Computed properties of Ga2Al2As3Bi (R3m)

This crystal was derived from Ga2Al2As3Sb (R3m; itself made from GaAs by substitution) by replacing Sb by Bi.

The geometry is from r2SCAN (our DFT code, 500 eV cutoff) under symmetry constraints. Values from PBEsol (our DFT code) follow a separate relaxation.

Computing times, on virtual CPUs of a shared AMD EPYC server
Method | k-points | One run
r2SCAN (our DFT code) | 10×10×10 | 3.7 min on 1 CPU
PBEsol (our DFT code) | 10×10×10 | 1.9 min on 1 CPU
TASK (VASP) | 10×10×10 | not given
SCAN (VASP) | 10×10×10 | not given
HSE06 (our DFT code) | 10×10×10 | 90 s on 16 CPUs
One run is the wall time to compute the 8-atom cell from scratch, at fixed geometry with those k-points, plus any analysis of its bands, orbitals and charges, which differs between methods.

For the thermal conductivity, force constants were fitted to randomly displaced supercells, with k-meshes of their own, for the phonons' Boltzmann equation with three-phonon, four-phonon and isotope scattering. The crystal is perfect, ordered and at its 0 K volume, and conduction and scattering by electrons are left out. With r2SCAN or PBEsol, half of about 90 measured crystals came within a fifth and nine in ten within a factor of 2, not counting the softest and most anharmonic, for which no value is given. Where a gap was too narrow for Born charges, long-range dipole forces are left out, which in tests changed a value by up to about 10%. A random alloy can conduct several times less than an ordered one, and tens of times less if its masses differ widely. A learned potential lacks long-range dipole forces, and is typically 10 to 25% from DFT.

{"space_group": "R3m (No. 160, hexagonal axes)", "abc_angstrom": [4.125, 4.125, 40.626], "angles": [90, 90, 120], "sites": [["Al", "3a", 0, 0, 0.502], ["Al", "3a", 0, 0, 0.7555], ["Ga", "3a", 0, 0, 0.9939], ["Ga", "3a", 0, 0, 0.2483], ["As", "3a", 0, 0, 0.9339], ["As", "3a", 0, 0, 0.1874], ["As", "3a", 0, 0, 0.4411], ["Bi", "3a", 0, 0, 0.688]]}

Property | Method and value
Formation energy (eV/atom) | r2SCAN gives −0.369, PBEsol gives −0.224
Volume per atom (Å³) | r2SCAN gives 24.94, PBEsol gives 24.82
Mean lattice thermal conductivity at 300 K (W/(m K)) | r2SCAN gives 16.8, PBEsol gives 10.7
Bulk modulus (GPa) | PBEsol gives 60

It has no band gap in r2SCAN. It has none in HSE06 either.

At 0 K, r2SCAN finds no imaginary vibration at the zone centre.